Tetragonal W2Co6AlCu3 from first principles

This crystal was derived from WCo3Al2 (P4/mmm) by replacing 75% of the Al by Cu in an ordered pattern.

Structure relaxed by PBEsol in a DFT program. Relaxed separately: the machine-learned potential PET-OMat-S.

Computing times, on virtual CPUs of a shared AMD EPYC server
Method | k-points | One run
PBEsol | 8×8×8 | 4 min on 1 CPU
r2SCAN | 8×8×8 | 2.3 min on 2 CPUs
HSE06 | 8×8×8 | 2.8 min on 16 CPUs
HSE12s | 8×8×8 | 3.2 min on 16 CPUs
PET-OMat-S | n/a | under 1 s on 1 CPU
PBEsol+DMFT (w2dynamics) | 10×10×10 | not given
One run is the wall time to compute the 12-atom cell from scratch, at fixed geometry with those k-points, plus any analysis of its bands, orbitals and charges, which differs between methods. DMFT's k-points and times are for primitive cells, which can have fewer atoms, and one run covers its bands and all the iterations of its loop.

The density of states is a broadened average over interpolated bands, and can be 20% or more from the value at the Fermi level itself. The spins were started parallel, and another order may lie lower.

The crystal is tetragonal (I4mm). Its primitive cell in POSCAR format:
W2Co6AlCu3
1.0
2.6549 -2.6549 0
2.6549 2.6549 0
-2.6549 0 9.8695
Cu Al Co W
3 1 6 2
Direct
0.1698 0.1698 0.3396
0.6698 0.6698 0.3397
0.8296 0.8296 0.6591
0.3316 0.3316 0.6632
0.249 0.749 0.4979
0.749 0.249 0.4979
0.0887 0.5887 0.1773
0.5887 0.0887 0.1773
0.4116 0.9116 0.8233
0.9116 0.4116 0.8233
0.0003 0.0003 0.0006
0.5004 0.5004 0.0008

Property | PBEsol | PET-OMat-S
Formation energy (eV/atom) | 0.038 | 0.044
Spin moment per atom (μB) | 0.26 | n/a
Volume per atom (Å³) | 11.59 | 12.04
Bulk modulus (GPa) | 221 | 183
Density of states within 0.4 eV of E_F (states/eV per atom) | 1.08 | n/a
Shear modulus (GPa) | 97 | 81
Debye temperature from elasticity (K) | 433 | 399

It has no band gap in PBEsol, and the states at the Fermi level are mainly Co d. The force field EAM has no result, as it relaxes the crystal to another structure. Dynamical mean-field theory (PBEsol+DMFT in w2dynamics; U = 7.3 eV and J = 0.88 eV on Co d) describes the paramagnet at 600 K. Such results depend on U and J. The paramagnet is a Fermi liquid. It has a mass enhancement of 2.1 and unscreened d moments of up to 0.9 μB.

At 0 K, PBEsol finds no imaginary vibration at the zone centre. In PBEsol it is unstable against its elements.